Relaxed structures: Co2In2SnSb

In Co2In2SnSb, a fraction x of the Sb atoms was replaced by Bi. Every composition used one cell of 12 atoms with 2 of these sites, and the atoms and the lattice relaxed.

Co2In2SnSb (Cm), relaxed in r2SCAN:
{"group": "Cm", "cell": {"a": 7.481, "b": 4.32, "c": 7.601, "beta": 109.26}, "sites": [["Co", "2a", 0.0022, 0.5, 0.5067], ["Co", "2a", 0.4983, 0.5, 0.9949], ["In", "2a", 0.125, 0, 0.3749], ["In", "2a", 0.3725, 0.5, 0.617], ["Sb", "2a", 0.1226, 0.5, 0.8686], ["Sn", "2a", 0.3795, 0, 0.1378]]}

Co2In2SnSb (Cm), relaxed in PBEsol:
{"group": "Cm", "cell": {"a": 7.465, "b": 4.307, "c": 7.532, "beta": 109.34}, "sites": [["Co", "2a", 0.0021, 0.5, 0.5065], ["Co", "2a", 0.4983, 0.5, 0.9946], ["In", "2a", 0.1255, 0, 0.3761], ["In", "2a", 0.3719, 0.5, 0.6164], ["Sb", "2a", 0.1232, 0.5, 0.87], ["Sn", "2a", 0.379, 0, 0.1364]]}

Co4In4Sn2BiSb (Pm), relaxed in PBEsol:
{"group": "Pm", "cell": {"a": 7.542, "b": 4.335, "c": 7.572, "beta": 109.35}, "sites": [["Bi", "1b", 0.8768, 0.5, 0.1292], ["Co", "1a", 0.0112, 0, 0.9996], ["Co", "1a", 0.4976, 0, 0.4919], ["Co", "1b", 0.0001, 0.5, 0.503], ["Co", "1b", 0.4921, 0.5, 0.0032], ["In", "1a", 0.1309, 0, 0.3884], ["In", "1a", 0.8724, 0, 0.6234], ["In", "1b", 0.3742, 0.5, 0.622], ["In", "1b", 0.6278, 0.5, 0.3857], ["Sb", "1a", 0.3766, 0, 0.1301], ["Sn", "1a", 0.6163, 0, 0.8605], ["Sn", "1b", 0.1239, 0.5, 0.8629]]}

Co2In2SnBi (Cm), relaxed in r2SCAN:
{"group": "Cm", "cell": {"a": 7.586, "b": 4.375, "c": 7.731, "beta": 109.19}, "sites": [["Bi", "2a", 0.1224, 0.5, 0.8683], ["Co", "2a", 0.0018, 0, 0.0058], ["Co", "2a", 0.4997, 0, 0.4987], ["In", "2a", 0.1256, 0, 0.3762], ["In", "2a", 0.3694, 0.5, 0.6087], ["Sn", "2a", 0.3811, 0, 0.1423]]}

Co2In2SnBi (Cm), relaxed in PBEsol:
{"group": "Cm", "cell": {"a": 7.568, "b": 4.363, "c": 7.647, "beta": 109.31}, "sites": [["Bi", "2a", 0.1231, 0.5, 0.8697], ["Co", "2a", 0.0015, 0, 0.0045], ["Co", "2a", 0.4995, 0, 0.4986], ["In", "2a", 0.1262, 0, 0.3778], ["In", "2a", 0.3694, 0.5, 0.609], ["Sn", "2a", 0.3804, 0, 0.1405]]}
